Relaxed structures: PtS2

In PtS2, every S atom was replaced by Se or Te. Each began in the structure of PtS2, and the atoms and the lattice relaxed within its symmetry.

PtS2 (Fd-3m), relaxed in LDA (GPAW):
{"group": "Fd-3m", "origin": 2, "cell": {"a": 9.853}, "sites": [["Pt", "16c", 0, 0, 0], ["S", "32e", 0.0109, 0.0109, 0.2391]]}

PtS2 (Fd-3m), relaxed in AM05 (SIESTA):
{"group": "Fd-3m", "origin": 2, "cell": {"a": 9.957}, "sites": [["Pt", "16c", 0, 0, 0], ["S", "32e", 0.0113, 0.0113, 0.2387]]}

PtSe2 (Fd-3m), relaxed in LDA (GPAW):
{"group": "Fd-3m", "origin": 2, "cell": {"a": 10.293}, "sites": [["Pt", "16c", 0, 0, 0], ["Se", "32e", 0.0092, 0.0092, 0.2408]]}

PtSe2 (Fd-3m), relaxed in AM05 (SIESTA):
{"group": "Fd-3m", "origin": 2, "cell": {"a": 10.41}, "sites": [["Pt", "16c", 0, 0, 0], ["Se", "32e", 0.0088, 0.0088, 0.2412]]}

PtTe2 (Fd-3m), relaxed in LDA (GPAW):
{"group": "Fd-3m", "origin": 2, "cell": {"a": 10.964}, "sites": [["Pt", "16c", 0, 0, 0], ["Te", "32e", 0.0088, 0.0088, 0.2412]]}

PtTe2 (Fd-3m), relaxed in AM05 (SIESTA):
{"group": "Fd-3m", "origin": 2, "cell": {"a": 11.141}, "sites": [["Pt", "16c", 0, 0, 0], ["Te", "32e", 0.009, 0.009, 0.241]]}

PtSe2 (Fd-3m), held on the lattice of PtS2, relaxed in LDA (GPAW):
{"group": "Fd-3m", "origin": 2, "cell": {"a": 9.853}, "sites": [["Pt", "16c", 0, 0, 0], ["Se", "32e", 0.0006, 0.0006, 0.2494]]}

PtSe2 (Fd-3m), held on the lattice of PtS2, relaxed in AM05 (SIESTA):
{"group": "Fd-3m", "origin": 2, "cell": {"a": 9.957}, "sites": [["Pt", "16c", 0, 0, 0], ["Se", "32e", 0.0004, 0.0004, 0.2496]]}
